Magnetic moments of Ni4Ag3Sn11 (Amm2)

The starting structure is that of Li3Pd4Sn11 (Amm2), with Pd replaced by Ni, and Li replaced by Ag.

Method
VASP relaxed the atoms and the lattice in PBE, with PBE PAW potentials (Ni_pv, Ag, Sn_d), a 520 eV cutoff, Gaussian smearing of 0.1 eV and 3×4×4 k-points along the computed cell's own vectors. The spins are collinear and spin–orbit coupling is left out, so no moment has an orbital part. An atom's moment is the part within a sphere round it, so the atoms' moments needn't add up to the cell's.

Computing times, on virtual CPUs of a shared server
Method | k-points | Work | Runs | Total CPU time
PBE (VASP) | 3×4×4 | 1 cell of 18 atoms, relaxed | 5 | 2.6 h
A total includes any relaxation, mostly from another method's geometry, and further runs for band edges, spin states, other properties or references, whose cells and meshes can differ.

The PBE formation energy is against the pure elements, each relaxed by the same method, and has no fitted corrections. In a test on known compounds, such values lay typically 0.05 eV per atom from measured enthalpies, and over 0.18 in one case of ten. It doesn't show whether the crystal is stable against other compounds.

Structure
The crystal is orthorhombic (Amm2). Its 18-atom cell in JSON:
{"lattice_angstrom": [[8.6182, 0.0, 0.0], [0.0, 4.702, 4.5946], [0.0, -4.702, 4.5946]], "species": ["Ni", "Ni", "Ni", "Ni", "Ag", "Ag", "Ag", "Sn", "Sn", "Sn", "Sn", "Sn", "Sn", "Sn", "Sn", "Sn", "Sn", "Sn"], "fractional": [[0.8315, 0.5085, 0.9936], [0.8315, 0.9936, 0.5085], [0.1685, 0.5085, 0.9936], [0.1685, 0.9936, 0.5085], [0.5, 0.4852, 0.0002], [0.5, 0.0002, 0.4852], [0.0, 0.3346, 0.3346], [0.7044, 0.1673, 0.1673], [0.6838, 0.8418, 0.8418], [0.692, 0.6548, 0.3385], [0.692, 0.3385, 0.6548], [0.3162, 0.8418, 0.8418], [0.2956, 0.1673, 0.1673], [0.308, 0.3385, 0.6548], [0.308, 0.6548, 0.3385], [0.0, 0.666, 0.666], [0.0, 0.8313, 0.1737], [0.0, 0.1737, 0.8313]]}

Spin moments in μB, in the same order of atoms:
PBE: 0.00 0.00 0.00 0.00 0.00 0.00 0.00 0.00 0.00 0.00 0.00 0.00 0.00 0.00 0.00 0.00 0.00 0.00

Results
Net spin moment of the 18-atom cell: PBE gives 0.00 μB
Formation energy: PBE gives −0.044 eV/atom
Volume: PBE gives 20.69 Å³ per atom

In PBE the state given has no atom with a moment of 0.1 μB or more, and no gap or one of under 0.1 eV. Its spins started with sizes of 1.5 μB on Ni. The crystal was first relaxed from a start with parallel spins, and two other patterns of signs were then tried at that geometry. Both ended with much the same moments as the first. An order that wasn't tried may lie lower. The relaxation kept the symmetry of the atoms and their starting spins. Any distortions of under 0.02 Å were then averaged out.